Ga5Al2NAs6 (Cm)

This crystal was derived from Ga5Al2PAs6 (R3m; itself made from GaAs by substitution) by replacing P by N.

How was it computed?
The geometry is from PBEsol (VASP, 520 eV cutoff) under symmetry constraints.

Computing times, on virtual CPUs of a shared server
Method | k-points | Work | Runs | Total CPU time
PBEsol (VASP) | 7×7×1 | 3 cells of 14 atoms, relaxed | 30 | 51 min
SCAN (VASP) | 7×7×1 | 3 cells of 14 atoms, fixed geometry | 17 | 2.6 h
This crystal was computed as one of a series. A total includes any relaxation, mostly from another method's geometry, and further runs for band edges, spin states, other properties or references, whose cells and meshes can differ.

A machine-learned potential finds that this structure, once disturbed, distorts and gains at least 76 meV per atom.

Where are the atoms?
data_Ga5Al2NAs6
_symmetry_space_group_name_H-M 'Cm'
_symmetry_Int_Tables_number 8
_cell_length_a 6.717
_cell_length_b 3.909
_cell_length_c 22.43
_cell_angle_alpha 90
_cell_angle_beta 95.73
_cell_angle_gamma 90
loop_
_atom_site_label
_atom_site_fract_x
_atom_site_fract_y
_atom_site_fract_z
Al1 0.7183 0 0.1258
Al2 0.8565 0 0.5713
N1 0.0314 0 0.1068
Ga1 0.0049 0 0.0192
Ga2 0.4259 0 0.2741
Ga3 0.1411 0 0.4223
Ga4 0.5716 0 0.7207
Ga5 0.2861 0 0.8692
As1 0.7473 0 0.2354
As2 0.4626 0 0.3835
As3 0.1778 0 0.532
As4 0.8929 0 0.6813
As5 0.6078 0 0.83
As6 0.3258 0 0.9783

What does the calculation predict?
Property | PBEsol
Formation energy (eV/atom) | −0.277
Volume per atom (Å³) | 20.93

It has no band gap in PBEsol. The machine-learned potential SevenNet-0 has no result, as it relaxes the crystal to another structure.